Relaxed structures: NbMo3

In NbMo3, every Nb atom was replaced by Ti or Ta. Each began in the structure of NbMo3, and the atoms and the lattice relaxed within its symmetry.

NbMo3 (Cmmm), relaxed in AM05 (VASP):
{"group": "Cmmm", "cell": {"a": 3.151, "b": 4.476, "c": 8.931}, "sites": [["Mo", "2c", 0, 0.5, 0.5], ["Mo", "4k", 0, 0, 0.2563], ["Nb", "2b", 0, 0.5, 0]]}

TiMo3 (Cmmm), relaxed in AM05 (VASP):
{"group": "Cmmm", "cell": {"a": 3.119, "b": 4.472, "c": 8.78}, "sites": [["Mo", "2c", 0, 0.5, 0.5], ["Mo", "4k", 0, 0, 0.2518], ["Ti", "2b", 0, 0.5, 0]]}

TiMo3 (Cmmm), relaxed in LDA (SIESTA):
{"group": "Cmmm", "cell": {"a": 3.109, "b": 4.46, "c": 8.737}, "sites": [["Mo", "2c", 0, 0.5, 0.5], ["Mo", "4k", 0, 0, 0.2509], ["Ti", "2b", 0, 0.5, 0]]}

TaMo3 (Cmmm), relaxed in AM05 (VASP):
{"group": "Cmmm", "cell": {"a": 3.155, "b": 4.5, "c": 8.894}, "sites": [["Mo", "2c", 0, 0.5, 0.5], ["Mo", "4k", 0, 0, 0.2558], ["Ta", "2b", 0, 0.5, 0]]}
